Relaxed structures: ScTlS2

In ScTlS2, every Sc atom was replaced by Al, Y or In. Each began in the structure of ScTlS2, and the atoms and the lattice relaxed within its symmetry.

AlTlS2 (P63/mmc), relaxed in r2SCAN (VASP):
{"group": "P6_3/mmc", "cell": {"a": 3.576, "c": 14.967}, "sites": [["Al", "2a", 0, 0, 0], ["S", "4f", "1/3", "2/3", 0.5869], ["Tl", "2c", "1/3", "2/3", 0.25]]}

AlTlS2 (P63/mmc), relaxed in PBEsol (VASP):
{"group": "P6_3/mmc", "cell": {"a": 3.551, "c": 14.77}, "sites": [["Al", "2a", 0, 0, 0], ["S", "4f", "1/3", "2/3", 0.5885], ["Tl", "2c", "1/3", "2/3", 0.25]]}

AlTlS2 (P63/mmc), relaxed in LDA (CP2K):
{"group": "P6_3/mmc", "cell": {"a": 3.523, "c": 14.649}, "sites": [["Al", "2a", 0, 0, 0], ["S", "4f", "1/3", "2/3", 0.5886], ["Tl", "2c", "1/3", "2/3", 0.25]]}

YTlS2 (P63/mmc), relaxed in r2SCAN (VASP):
{"group": "P6_3/mmc", "cell": {"a": 4.01, "c": 15.04}, "sites": [["S", "4f", "1/3", "2/3", 0.5992], ["Tl", "2c", "1/3", "2/3", 0.25], ["Y", "2a", 0, 0, 0]]}

YTlS2 (P63/mmc), relaxed in PBEsol (VASP):
{"group": "P6_3/mmc", "cell": {"a": 3.951, "c": 14.792}, "sites": [["S", "4f", "1/3", "2/3", 0.6008], ["Tl", "2c", "1/3", "2/3", 0.25], ["Y", "2a", 0, 0, 0]]}

YTlS2 (P63/mmc), relaxed in LDA (CP2K):
{"group": "P6_3/mmc", "cell": {"a": 3.904, "c": 14.657}, "sites": [["S", "4f", "1/3", "2/3", 0.601], ["Tl", "2c", "1/3", "2/3", 0.25], ["Y", "2a", 0, 0, 0]]}

InTlS2 (P63/mmc), relaxed in r2SCAN (VASP) (doubtful):
{"group": "P6_3/mmc", "cell": {"a": 3.863, "c": 14.964}, "sites": [["In", "2a", 0, 0, 0], ["S", "4f", "1/3", "2/3", 0.5962], ["Tl", "2c", "1/3", "2/3", 0.25]]}

InTlS2 (P63/mmc), relaxed in LDA (CP2K):
{"group": "P6_3/mmc", "cell": {"a": 3.804, "c": 14.535}, "sites": [["In", "2a", 0, 0, 0], ["S", "4f", "1/3", "2/3", 0.5987], ["Tl", "2c", "1/3", "2/3", 0.25]]}

AlTlS2 (P63/mmc), held on the lattice of ScTlS2, relaxed in r2SCAN (VASP):
{"group": "P6_3/mmc", "cell": {"a": 3.789, "c": 14.96}, "sites": [["Al", "2a", 0, 0, 0], ["S", "4f", "1/3", "2/3", 0.5847], ["Tl", "2c", "1/3", "2/3", 0.25]]}

AlTlS2 (P63/mmc), held on the lattice of ScTlS2, relaxed in PBEsol (VASP):
{"group": "P6_3/mmc", "cell": {"a": 3.73, "c": 14.735}, "sites": [["Al", "2a", 0, 0, 0], ["S", "4f", "1/3", "2/3", 0.5865], ["Tl", "2c", "1/3", "2/3", 0.25]]}

AlTlS2 (P63/mmc), held on the lattice of ScTlS2, relaxed in LDA (CP2K):
{"group": "P6_3/mmc", "cell": {"a": 3.685, "c": 14.636}, "sites": [["Al", "2a", 0, 0, 0], ["S", "4f", "1/3", "2/3", 0.587], ["Tl", "2c", "1/3", "2/3", 0.25]]}
